Relaxed structures: Ni3Sn4

Shear strain was applied to Ni3Sn4 between [001] and [010]. The strain is the decrease of the right angle between them, in hundredths of a radian. Only the atoms relaxed in the strained cells.

Ni3Sn4 (C2/m), +1.5% shear strain between [001] and [010], relaxed in r2SCAN:
{"group": "P-1", "cell": {"a": 4.059, "b": 5.202, "c": 6.413, "alpha": 104.08, "beta": 108.22, "gamma": 90.86}, "sites": [["Ni", "1a", 0, 0, 0], ["Ni", "2i", 0.2152, 0.3359, 0.4306], ["Sn", "2i", 0.1732, 0.8124, 0.3443], ["Sn", "2i", 0.4249, 0.686, 0.8547]]}

Ni3Sn4 (C2/m), +1.5% shear strain between [001] and [010], relaxed in PBEsol:
{"group": "P-1", "cell": {"a": 4.034, "b": 5.188, "c": 6.377, "alpha": 104.28, "beta": 108.21, "gamma": 90.86}, "sites": [["Ni", "1a", 0, 0, 0], ["Ni", "2i", 0.2155, 0.3358, 0.4316], ["Sn", "2i", 0.1725, 0.811, 0.3424], ["Sn", "2i", 0.4251, 0.687, 0.8551]]}

Ni3Sn4 (C2/m), +3% shear strain between [001] and [010], relaxed in r2SCAN:
{"group": "P-1", "cell": {"a": 4.059, "b": 5.203, "c": 6.405, "alpha": 103.82, "beta": 108.02, "gamma": 91.72}, "sites": [["Ni", "1a", 0, 0, 0], ["Ni", "2i", 0.2149, 0.3359, 0.4305], ["Sn", "2i", 0.1742, 0.8124, 0.3443], ["Sn", "2i", 0.4225, 0.686, 0.8547]]}

Ni3Sn4 (C2/m), +3% shear strain between [001] and [010], relaxed in PBEsol:
{"group": "P-1", "cell": {"a": 4.035, "b": 5.188, "c": 6.369, "alpha": 104.02, "beta": 108.01, "gamma": 91.72}, "sites": [["Ni", "1a", 0, 0, 0], ["Ni", "2i", 0.2152, 0.3357, 0.4315], ["Sn", "2i", 0.1737, 0.811, 0.3424], ["Sn", "2i", 0.4226, 0.687, 0.8551]]}

Ni3Sn4 (C2/m), +4.5% shear strain between [001] and [010], relaxed in r2SCAN:
{"group": "P-1", "cell": {"a": 4.059, "b": 5.203, "c": 6.398, "alpha": 103.56, "beta": 107.82, "gamma": 92.58}, "sites": [["Ni", "1a", 0, 0, 0], ["Ni", "2i", 0.2146, 0.3357, 0.4302], ["Sn", "2i", 0.1751, 0.8124, 0.3442], ["Sn", "2i", 0.42, 0.686, 0.8547]]}

Ni3Sn4 (C2/m), +4.5% shear strain between [001] and [010], relaxed in PBEsol:
{"group": "P-1", "cell": {"a": 4.035, "b": 5.189, "c": 6.362, "alpha": 103.76, "beta": 107.81, "gamma": 92.58}, "sites": [["Ni", "1a", 0, 0, 0], ["Ni", "2i", 0.2147, 0.3355, 0.4312], ["Sn", "2i", 0.175, 0.811, 0.3423], ["Sn", "2i", 0.4202, 0.687, 0.855]]}
